Hexagonal WTiMo2S8 from first principles

The starting structure is that of MoS2 (P6_3/mmc), with 1/4 of the Mo replaced by Ti and 1/4 of the Mo replaced by W in one ordered arrangement.

How was it computed?
Structure relaxed by rev-vdW-DF2 in the program VASP.

Computing times, on virtual CPUs of a shared Intel Xeon server
Method | k-points | One run
rev-vdW-DF2 (VASP) | 12×12×2 | not given
r2SCAN (Quantum ESPRESSO) | 12×12×2 | 6.1 min on 12 CPUs
HSEsol (VASP) | 7×7×1 | not given
One run is the wall time to compute the 12-atom cell from scratch, at fixed geometry with those k-points, plus any analysis of its bands, orbitals and charges, which differs between methods.

The formation energy's elemental references include the S8 molecule. The density of states is a broadened average over interpolated bands, and can be 20% or more from the value at the Fermi level itself.

Where are the atoms?
The crystal is hexagonal (P-6m2). Its primitive cell in extended XYZ format, in Å:
12
Lattice="1.6009 -2.7728 0 1.6009 2.7728 0 0 0 24.4858" pbc="T T T"
S 1.601 0.924 4.546
S 1.601 -0.924 1.538
S 1.601 0.924 7.658
S 1.601 -0.924 22.948
S 1.601 0.924 16.827
S 1.601 -0.924 13.808
S 1.601 0.924 19.94
S 1.601 -0.924 10.677
Ti 1.601 0.924 0
Mo 1.601 -0.924 6.103
Mo 1.601 -0.924 18.383
W 1.601 0.924 12.243

What does the calculation predict?
Method | Formation energy (eV/atom) | Volume per atom (Å³) | Density of states within 0.4 eV of E_F (states/eV per atom)
rev-vdW-DF2 | −1.082 | 18.11 | 0.15

It has no band gap in rev-vdW-DF2, and the states at the Fermi level are mainly Ti d and S p.